Relaxed structures: TaAl

In TaAl, every Ta atom was replaced by Ti, Nb or Mo. Each began in the structure of TaAl, and the atoms and the lattice relaxed within its symmetry.

TaAl (Cmmm), relaxed in PBEsol (CP2K):
{"group": "Cmmm", "cell": {"a": 3.719, "b": 4.191, "c": 4.224}, "sites": [["Al", "2a", 0, 0, 0], ["Ta", "2c", 0, 0.5, 0.5]]}

NbAl (Cmmm), relaxed in PBE (GPAW):
{"group": "Cmmm", "cell": {"a": 3.701, "b": 4.267, "c": 4.261}, "sites": [["Al", "2a", 0, 0, 0], ["Nb", "2c", 0, 0.5, 0.5]]}

NbAl (Cmmm), relaxed in r2SCAN (VASP):
{"group": "Cmmm", "cell": {"a": 3.724, "b": 4.26, "c": 4.241}, "sites": [["Al", "2a", 0, 0, 0], ["Nb", "2c", 0, 0.5, 0.5]]}

NbAl (Cmmm), relaxed in PBEsol (CP2K):
{"group": "Cmmm", "cell": {"a": 3.643, "b": 4.248, "c": 4.267}, "sites": [["Al", "2a", 0, 0, 0], ["Nb", "2c", 0, 0.5, 0.5]]}

MoAl (Cmmm), relaxed in PBE (GPAW):
{"group": "Cmmm", "cell": {"a": 3.293, "b": 4.356, "c": 4.276}, "sites": [["Al", "2a", 0, 0, 0], ["Mo", "2c", 0, 0.5, 0.5]]}

MoAl (Cmmm), held on the lattice of TaAl, relaxed in PBE (GPAW):
{"group": "Cmmm", "cell": {"a": 3.773, "b": 4.218, "c": 4.23}, "sites": [["Al", "2a", 0, 0, 0], ["Mo", "2c", 0, 0.5, 0.5]]}

MoAl (Cmmm), held on the lattice of TaAl, relaxed in r2SCAN (VASP):
{"group": "Cmmm", "cell": {"a": 3.762, "b": 4.186, "c": 4.206}, "sites": [["Al", "2a", 0, 0, 0], ["Mo", "2c", 0, 0.5, 0.5]]}

MoAl (Cmmm), held on the lattice of TaAl, relaxed in PBEsol (CP2K):
{"group": "Cmmm", "cell": {"a": 3.719, "b": 4.192, "c": 4.224}, "sites": [["Al", "2a", 0, 0, 0], ["Mo", "2c", 0, 0.5, 0.5]]}
